Crystal record: Na4AuI5 (R-3m)

Na4AuI5 was derived from Na4AgI5 (R-3m) by replacing Ag by Au.

How was it computed?
HSE06: hybrid DFT (VASP), gave the structure
G0W0@r2SCAN: many-body GW (VASP), at the HSE06 geometry

Computing times, on virtual CPUs of a shared Intel Xeon server
Method | k-points | One run
HSE06 (VASP) | 3×3×3 | 7.4 min on 8 CPUs
r2SCAN (VASP) | 7×7×7 | 3.8 min on 12 CPUs
TASK (VASP) | 7×7×7 | 8.5 min on 4 CPUs
mBJ (VASP) | 7×7×7 | 7.2 min on 2 CPUs
ωB97X (VASP) | 4×4×4 | 12 min on 16 CPUs
G0W0@r2SCAN (VASP) | 3×3×3 | 21 min on 16 CPUs
One run is the wall time to compute the 10-atom cell from scratch, at fixed geometry with those k-points, plus any analysis of its bands, orbitals and charges, which differs between methods. Semilocal runs correct the energies, forces and stresses of HSE06 (VASP) for a coarse k-mesh, and a single run's time leaves them out.

A machine-learned potential finds that this structure, once disturbed, distorts and gains at least 61 meV per atom. The G0W0@r2SCAN gap is rough, as its basis and k-mesh aren't fully converged. Spin-orbit coupling is left out of the properties listed below, though the crystal holds I. The formation energy's elemental references include the I2 molecule. The HSE06 k-mesh is coarse, which can put its gap about 0.1 eV off.

Where are the atoms?
The crystal is trigonal (R-3m). Its primitive cell in POSCAR format:
Na4AuI5
1.0
-2.266 3.9249 0
2.266 3.9249 0
-2.266 -1.3083 -18.4047
Na Au I
4 1 5
Direct
0.2009 0.5982 0.3973
0.7991 0.4018 0.6027
0.3972 0.2055 0.8083
0.6028 0.7945 0.1917
0 0 0
0.5 0 0.5
0.0981 0.8038 0.7056
0.9019 0.1962 0.2944
0.3042 0.3916 0.0875
0.6958 0.6084 0.9125

What does the calculation predict?
Property | HSE06 | G0W0@r2SCAN
Band gap (eV) | 2.59 | 3.05
Formation energy (eV/atom) | −1.135 | n/a
Volume per atom (Å³) | 32.74 | n/a

In HSE06 the gap is direct; the valence edge is mainly I p and Au d. ωB97X typically makes a semiconductor's gap 4.2 eV too wide. The hybrid ωB97X in the program VASP disagrees on the band gap, giving 8.09 eV. All-electron PBEsol in the program FLEUR disagrees on the band gap, giving 1.42 eV.

What is known of its stability?
At 0 K, the machine-learned potential SevenNet-0 finds it unstable, with imaginary vibration at the zone centre (down to 41i cm⁻¹).